Relaxed structures: LaPt5

A uniaxial stress strained LaPt5 along [1-100]. Positive strain is tensile. The atoms and the rest of the lattice relaxed, so that the only stress is the imposed one.

LaPt5 (P6/mmm), relaxed in optB88-vdW (CP2K):
{"group": "P6/mmm", "cell": {"a": 5.466, "c": 4.45}, "sites": [["La", "1a", 0, 0, 0], ["Pt", "2c", "1/3", "2/3", 0], ["Pt", "3g", 0, 0.5, 0.5]]}

LaPt5 (P6/mmm), -1.6% uniaxial strain along [1-100], relaxed in r2SCAN (VASP):
{"group": "Cmmm", "cell": {"a": 5.463, "b": 9.24, "c": 4.42}, "sites": [["La", "2a", 0, 0, 0], ["Pt", "2c", 0, 0.5, 0.5], ["Pt", "4f", 0.25, 0.25, 0.5], ["Pt", "4i", 0, 0.3329, 0]]}

LaPt5 (P6/mmm), -1.6% uniaxial strain along [1-100], relaxed in PBEsol (GPAW):
{"group": "Cmmm", "cell": {"a": 5.42, "b": 9.171, "c": 4.393}, "sites": [["La", "2a", 0, 0, 0], ["Pt", "2c", 0, 0.5, 0.5], ["Pt", "4f", 0.25, 0.25, 0.5], ["Pt", "4i", 0, 0.3331, 0]]}

LaPt5 (P6/mmm), -1.6% uniaxial strain along [1-100], relaxed in optB88-vdW (CP2K):
{"group": "Cmmm", "cell": {"a": 5.507, "b": 9.317, "c": 4.464}, "sites": [["La", "2a", 0, 0, 0], ["Pt", "2c", 0, 0.5, 0.5], ["Pt", "4f", 0.25, 0.25, 0.5], ["Pt", "4i", 0, 0.3332, 0]]}

LaPt5 (P6/mmm), -0.8% uniaxial strain along [1-100], relaxed in r2SCAN (VASP):
{"group": "Cmmm", "cell": {"a": 5.442, "b": 9.315, "c": 4.414}, "sites": [["La", "2a", 0, 0, 0], ["Pt", "2c", 0, 0.5, 0.5], ["Pt", "4f", 0.25, 0.25, 0.5], ["Pt", "4i", 0, 0.3331, 0]]}

LaPt5 (P6/mmm), -0.8% uniaxial strain along [1-100], relaxed in PBEsol (GPAW):
{"group": "Cmmm", "cell": {"a": 5.399, "b": 9.245, "c": 4.386}, "sites": [["La", "2a", 0, 0, 0], ["Pt", "2c", 0, 0.5, 0.5], ["Pt", "4f", 0.25, 0.25, 0.5], ["Pt", "4i", 0, 0.3332, 0]]}

LaPt5 (P6/mmm), -0.8% uniaxial strain along [1-100], relaxed in optB88-vdW (CP2K):
{"group": "Cmmm", "cell": {"a": 5.486, "b": 9.392, "c": 4.457}, "sites": [["La", "2a", 0, 0, 0], ["Pt", "2c", 0, 0.5, 0.5], ["Pt", "4f", 0.25, 0.25, 0.5], ["Pt", "4i", 0, 0.3332, 0]]}

LaPt5 (P6/mmm), +0.8% uniaxial strain along [1-100], relaxed in r2SCAN (VASP):
{"group": "Cmmm", "cell": {"a": 5.403, "b": 9.465, "c": 4.4}, "sites": [["La", "2a", 0, 0, 0], ["Pt", "2c", 0, 0.5, 0.5], ["Pt", "4f", 0.25, 0.25, 0.5], ["Pt", "4i", 0, 0.3336, 0]]}

LaPt5 (P6/mmm), +0.8% uniaxial strain along [1-100], relaxed in PBEsol (GPAW):
{"group": "Cmmm", "cell": {"a": 5.362, "b": 9.394, "c": 4.372}, "sites": [["La", "2a", 0, 0, 0], ["Pt", "2c", 0, 0.5, 0.5], ["Pt", "4f", 0.25, 0.25, 0.5], ["Pt", "4i", 0, 0.3335, 0]]}

LaPt5 (P6/mmm), +0.8% uniaxial strain along [1-100], relaxed in optB88-vdW (CP2K):
{"group": "Cmmm", "cell": {"a": 5.448, "b": 9.544, "c": 4.443}, "sites": [["La", "2a", 0, 0, 0], ["Pt", "2c", 0, 0.5, 0.5], ["Pt", "4f", 0.25, 0.25, 0.5], ["Pt", "4i", 0, 0.3335, 0]]}

LaPt5 (P6/mmm), +1.6% uniaxial strain along [1-100], relaxed in r2SCAN (VASP):
{"group": "Cmmm", "cell": {"a": 5.386, "b": 9.54, "c": 4.393}, "sites": [["La", "2a", 0, 0, 0], ["Pt", "2c", 0, 0.5, 0.5], ["Pt", "4f", 0.25, 0.25, 0.5], ["Pt", "4i", 0, 0.3338, 0]]}

LaPt5 (P6/mmm), +1.6% uniaxial strain along [1-100], relaxed in PBEsol (GPAW):
{"group": "Cmmm", "cell": {"a": 5.345, "b": 9.469, "c": 4.365}, "sites": [["La", "2a", 0, 0, 0], ["Pt", "2c", 0, 0.5, 0.5], ["Pt", "4f", 0.25, 0.25, 0.5], ["Pt", "4i", 0, 0.3337, 0]]}

LaPt5 (P6/mmm), +1.6% uniaxial strain along [1-100], relaxed in optB88-vdW (CP2K):
{"group": "Cmmm", "cell": {"a": 5.431, "b": 9.619, "c": 4.435}, "sites": [["La", "2a", 0, 0, 0], ["Pt", "2c", 0, 0.5, 0.5], ["Pt", "4f", 0.25, 0.25, 0.5], ["Pt", "4i", 0, 0.3337, 0]]}

LaPt5 (P6/mmm), +1.6% uniaxial strain along [1-100], other dimensions held, relaxed in r2SCAN (VASP):
{"group": "Cmmm", "cell": {"a": 5.421, "b": 9.54, "c": 4.408}, "sites": [["La", "2a", 0, 0, 0], ["Pt", "2c", 0, 0.5, 0.5], ["Pt", "4f", 0.25, 0.25, 0.5], ["Pt", "4i", 0, 0.3337, 0]]}

LaPt5 (P6/mmm), +1.6% uniaxial strain along [1-100], other dimensions held, relaxed in PBEsol (GPAW):
{"group": "Cmmm", "cell": {"a": 5.381, "b": 9.469, "c": 4.379}, "sites": [["La", "2a", 0, 0, 0], ["Pt", "2c", 0, 0.5, 0.5], ["Pt", "4f", 0.25, 0.25, 0.5], ["Pt", "4i", 0, 0.3336, 0]]}

LaPt5 (P6/mmm), +1.6% uniaxial strain along [1-100], other dimensions held, relaxed in optB88-vdW (CP2K):
{"group": "Cmmm", "cell": {"a": 5.466, "b": 9.619, "c": 4.45}, "sites": [["La", "2a", 0, 0, 0], ["Pt", "2c", 0, 0.5, 0.5], ["Pt", "4f", 0.25, 0.25, 0.5], ["Pt", "4i", 0, 0.3336, 0]]}
